Relaxed structures: CdZn5O6

In CdZn5O6, every Zn atom was replaced by Mg, Co or Cu. Each began in the structure of CdZn5O6, and the atoms and the lattice relaxed within its symmetry.

CdMg5O6 (Cm), relaxed in LDA (VASP):
{"group": "Cm", "cell": {"a": 16.957, "b": 3.243, "c": 5.643, "beta": 109.34}, "sites": [["Cd", "2a", 0.3355, 0, 0.9983], ["Mg", "2a", 0.0017, 0.5, 0.5064], ["Mg", "2a", 0.0026, 0, 0.9996], ["Mg", "2a", 0.1634, 0.5, 0.9979], ["Mg", "2a", 0.1648, 0, 0.4932], ["Mg", "2a", 0.3336, 0.5, 0.5021], ["O", "2a", 0.1239, 0, 0.1211], ["O", "2a", 0.1252, 0.5, 0.6258], ["O", "2a", 0.2836, 0.5, 0.1433], ["O", "2a", 0.2876, 0, 0.597], ["O", "2a", 0.4579, 0.5, 0.6264], ["O", "2a", 0.4703, 0, 0.1389]]}

CdCu5O6 (Cm), relaxed in LDA (VASP):
{"group": "Cm", "cell": {"a": 15.872, "b": 3.278, "c": 5.322, "beta": 102.52}, "sites": [["Cd", "2a", 0.3404, 0, 0.9735], ["Cu", "2a", 0.0069, 0, 0.0078], ["Cu", "2a", 0.1598, 0.5, 0.001], ["Cu", "2a", 0.1623, 0, 0.5056], ["Cu", "2a", 0.3353, 0.5, 0.4793], ["Cu", "2a", 0.4975, 0, 0.522], ["O", "2a", 0.1235, 0.5, 0.633], ["O", "2a", 0.1274, 0, 0.1354], ["O", "2a", 0.2807, 0.5, 0.1263], ["O", "2a", 0.2864, 0, 0.5657], ["O", "2a", 0.4535, 0.5, 0.6485], ["O", "2a", 0.4763, 0, 0.1519]]}
